Trigonal Ti3PtS8 from first principles

Ti3PtS8 was modelled from Sn3PtS8 (R-3m; itself made from SnS2 by substitution) by replacing Sn by Ti.

Method
The geometry is from PBE (VASP, 450 eV cutoff) under symmetry constraints. Single-point runs followed with the hybrid HSE06 (VASP) and GLLB-SC (GPAW). Values from the machine-learned potential PET-MAD-S 1.6 follow a separate relaxation.

Computing times, on virtual CPUs of a shared server
Method | k-points | One run
PBE (VASP) | 4×4×4 | not given
GLLB-SC (GPAW) | 4×4×4 | 2.8 min on 2 CPUs
HSE06 (VASP) | 2×2×2 | not given
PET-MAD-S 1.6 | n/a | under 1 s on 1 CPU
One run is the wall time to compute the 12-atom cell from scratch, at fixed geometry with those k-points, plus any analysis of its bands, orbitals and charges, which differs between methods.

A machine-learned potential finds that this structure, once disturbed, distorts and gains at least 7 meV per atom. Spin-orbit coupling is left out of the properties listed below, though the crystal holds Pt. The formation energy's elemental references include the S8 molecule.

Structure
data_Ti3PtS8
_symmetry_space_group_name_H-M 'R-3m'
_symmetry_Int_Tables_number 166
_cell_length_a 6.934
_cell_length_b 6.934
_cell_length_c 17.169
_cell_angle_alpha 90
_cell_angle_beta 90
_cell_angle_gamma 120
loop_
_atom_site_label
_atom_site_fract_x
_atom_site_fract_y
_atom_site_fract_z
S1 0.1629 0.3258 0.0831
S2 0 0 0.247
Ti1 0 0.5 0.5
Pt1 0 0 0

Ti has 6 S at 2.43 to 2.44 Å; Pt has 6 S at 2.42 Å.

Properties
Property | Method and value
Band gap (eV) | PBE gives 0.16, HSE06 gives 0.85, GLLB-SC gives 0.59
Formation energy (eV/atom) | PBE gives −0.978, PET-MAD-S 1.6 gives −1.203
Volume per atom (Å³) | PBE gives 19.86, PET-MAD-S 1.6 gives 19.68
Bulk modulus (GPa) | PBE gives 43, PET-MAD-S 1.6 gives 50
Harmonic-mean electron mass (m_e) | GLLB-SC gives 0.414
Harmonic-mean hole mass (m_e) | GLLB-SC gives 0.39

The PBE gap is so narrow that the bands may be crossed or inverted.

Stability
At 0 K, PBE finds it unstable, with imaginary vibration at the zone centre (down to 166i cm⁻¹).